Relaxed structures: PbSnSeTe

In PbSnSeTe, one Te atom in 8 (next to 6 Pb) was replaced by As, Sb or Bi. All runs used one cell of 32 atoms, in which the atoms and the lattice relaxed.

PbSnSeTe (R-3m), relaxed in r2SCAN:
{"group": "R-3m", "cell": {"a": 4.439, "c": 43.45}, "sites": [["Pb", "6c", 0, 0, 0.1212], ["Se", "6c", 0, 0, 0.2524], ["Sn", "6c", 0, 0, 0.3766], ["Te", "3a", 0, 0, 0], ["Te", "3b", 0, 0, 0.5]]}

PbSnSeTe (R-3m), relaxed in HSE06:
{"group": "R-3m", "cell": {"a": 4.428, "c": 43.412}, "sites": [["Pb", "6c", 0, 0, 0.1213], ["Se", "6c", 0, 0, 0.2523], ["Sn", "6c", 0, 0, 0.3766], ["Te", "3a", 0, 0, 0], ["Te", "3b", 0, 0, 0.5]]}

As substituting for Te (next to 6 Pb) in PbSnSeTe (R-3m), 1 in 8, relaxed in r2SCAN:
{"group": "R-3m", "cell": {"a": 8.802, "c": 43.288}, "sites": [["As", "3a", 0, 0, 0], ["Pb", "6c", 0, 0, 0.3792], ["Pb", "18h", 0.0193, 0.5096, 0.6243], ["Se", "6c", 0, 0, 0.248], ["Se", "18h", 0.0006, 0.5003, 0.7522], ["Sn", "6c", 0, 0, 0.1235], ["Sn", "18h", 0.0047, 0.5023, 0.8774], ["Te", "3b", 0, 0, 0.5], ["Te", "9d", 0, 0.5, 0.5], ["Te", "9e", 0, 0.5, 0]]}

As substituting for Te (next to 6 Pb) in PbSnSeTe (R-3m), 1 in 8, relaxed in PBEsol:
{"group": "R-3m", "cell": {"a": 8.689, "c": 42.765}, "sites": [["As", "3a", 0, 0, 0], ["Pb", "6c", 0, 0, 0.3791], ["Pb", "18h", 0.0182, 0.5091, 0.624], ["Se", "6c", 0, 0, 0.2489], ["Se", "18h", 0.0002, 0.5001, 0.7523], ["Sn", "6c", 0, 0, 0.1234], ["Sn", "18h", 0.0043, 0.5021, 0.8775], ["Te", "3b", 0, 0, 0.5], ["Te", "9d", 0, 0.5, 0.5], ["Te", "9e", 0, 0.5, 0]]}

As substituting for Te (next to 6 Pb) in PbSnSeTe (R-3m), 1 in 8, relaxed in HSE06:
{"group": "R-3m", "cell": {"a": 8.796, "c": 43.107}, "sites": [["As", "3a", 0, 0, 0], ["Pb", "6c", 0, 0, 0.379], ["Pb", "18h", 0.019, 0.5095, 0.6242], ["Se", "6c", 0, 0, 0.2479], ["Se", "18h", 0, 0.5, 0.7522], ["Sn", "6c", 0, 0, 0.1235], ["Sn", "18h", 0.0046, 0.5023, 0.8774], ["Te", "3b", 0, 0, 0.5], ["Te", "9d", 0, 0.5, 0.5], ["Te", "9e", 0, 0.5, 0]]}

Sb substituting for Te (next to 6 Pb) in PbSnSeTe (R-3m), 1 in 8, relaxed in r2SCAN:
{"group": "R-3m", "cell": {"a": 8.831, "c": 43.45}, "sites": [["Pb", "6c", 0, 0, 0.379], ["Pb", "18h", 0.0087, 0.5043, 0.6227], ["Sb", "3a", 0, 0, 0], ["Se", "6c", 0, 0, 0.2466], ["Se", "18h", 0.0007, 0.5003, 0.2476], ["Sn", "6c", 0, 0, 0.1234], ["Sn", "18h", 0.0028, 0.5014, 0.8769], ["Te", "3b", 0, 0, 0.5], ["Te", "9d", 0, 0.5, 0.5], ["Te", "9e", 0, 0.5, 0]]}

Sb substituting for Te (next to 6 Pb) in PbSnSeTe (R-3m), 1 in 8, relaxed in PBEsol:
{"group": "R-3m", "cell": {"a": 8.719, "c": 42.902}, "sites": [["Pb", "6c", 0, 0, 0.379], ["Pb", "18h", 0.0076, 0.5038, 0.6225], ["Sb", "3a", 0, 0, 0], ["Se", "6c", 0, 0, 0.2471], ["Se", "18h", 0.0009, 0.5005, 0.2475], ["Sn", "6c", 0, 0, 0.1233], ["Sn", "18h", 0.0023, 0.5012, 0.877], ["Te", "3b", 0, 0, 0.5], ["Te", "9d", 0, 0.5, 0.5], ["Te", "9e", 0, 0.5, 0]]}

Sb substituting for Te (next to 6 Pb) in PbSnSeTe (R-3m), 1 in 8, relaxed in HSE06:
{"group": "R-3m", "cell": {"a": 8.824, "c": 43.263}, "sites": [["Pb", "6c", 0, 0, 0.3788], ["Pb", "18h", 0.0086, 0.5043, 0.6227], ["Sb", "3a", 0, 0, 0], ["Se", "6c", 0, 0, 0.2465], ["Se", "18h", 0.0012, 0.5006, 0.2476], ["Sn", "6c", 0, 0, 0.1234], ["Sn", "18h", 0.0027, 0.5013, 0.8769], ["Te", "3b", 0, 0, 0.5], ["Te", "9d", 0, 0.5, 0.5], ["Te", "9e", 0, 0.5, 0]]}

Bi substituting for Te (next to 6 Pb) in PbSnSeTe (R-3m), 1 in 8, relaxed in r2SCAN:
{"group": "R-3m", "cell": {"a": 8.843, "c": 43.505}, "sites": [["Bi", "3a", 0, 0, 0], ["Pb", "6c", 0, 0, 0.3789], ["Pb", "18h", 0.0045, 0.5023, 0.6221], ["Se", "6c", 0, 0, 0.2464], ["Se", "18h", 0.0019, 0.501, 0.2474], ["Sn", "6c", 0, 0, 0.1235], ["Sn", "18h", 0.0017, 0.5009, 0.8768], ["Te", "3b", 0, 0, 0.5], ["Te", "9d", 0, 0.5, 0.5], ["Te", "9e", 0, 0.5, 0]]}

Bi substituting for Te (next to 6 Pb) in PbSnSeTe (R-3m), 1 in 8, relaxed in PBEsol:
{"group": "R-3m", "cell": {"a": 8.734, "c": 42.931}, "sites": [["Bi", "3a", 0, 0, 0], ["Pb", "6c", 0, 0, 0.3789], ["Pb", "18h", 0.0035, 0.5017, 0.6218], ["Se", "6c", 0, 0, 0.2468], ["Se", "18h", 0.0021, 0.501, 0.2473], ["Sn", "6c", 0, 0, 0.1233], ["Sn", "18h", 0.0014, 0.5007, 0.8769], ["Te", "3b", 0, 0, 0.5], ["Te", "9d", 0, 0.5, 0.5], ["Te", "9e", 0, 0.5, 0]]}

Bi substituting for Te (next to 6 Pb) in PbSnSeTe (R-3m), 1 in 8, relaxed in HSE06:
{"group": "R-3m", "cell": {"a": 8.833, "c": 43.344}, "sites": [["Bi", "3a", 0, 0, 0], ["Pb", "6c", 0, 0, 0.3787], ["Pb", "18h", 0.0045, 0.5023, 0.622], ["Se", "6c", 0, 0, 0.2465], ["Se", "18h", 0.0022, 0.5011, 0.2474], ["Sn", "6c", 0, 0, 0.1235], ["Sn", "18h", 0.0016, 0.5008, 0.8768], ["Te", "3b", 0, 0, 0.5], ["Te", "9d", 0, 0.5, 0.5], ["Te", "9e", 0, 0.5, 0]]}
